Relaxed structures: Li7Sn2

One point defect at a time was put into Li7Sn2: Li vacancy (site 1 of 6); Li-on-Sn antisite (next to 13 Li and 1 Sn). The perfect cell has 36 atoms. Its lattice was held, and the atoms relaxed.

A neutral Li vacancy (site 1 of 6) in Li7Sn2 (Cmmm), 36-atom cell, relaxed in PBEsol:
{"group": "Immm", "cell": {"a": 9.322, "b": 9.726, "c": 13.692}, "sites": [["Li", "2b", 0, 0.5, 0.5], ["Li", "4f", 0.2417, 0, 0.5], ["Li", "4g", 0, 0.349, 0], ["Li", "4h", 0, 0.1627, 0.5], ["Li", "8l", 0, 0.1599, 0.1429], ["Li", "8l", 0, 0.3092, 0.3361], ["Li", "8m", 0.2408, 0.5, 0.3233], ["Li", "16o", 0.245, 0.3373, 0.1596], ["Sn", "4i", 0, 0, 0.3209], ["Sn", "4j", 0, 0.5, 0.1797], ["Sn", "8n", 0.2463, 0.1555, 0]]}
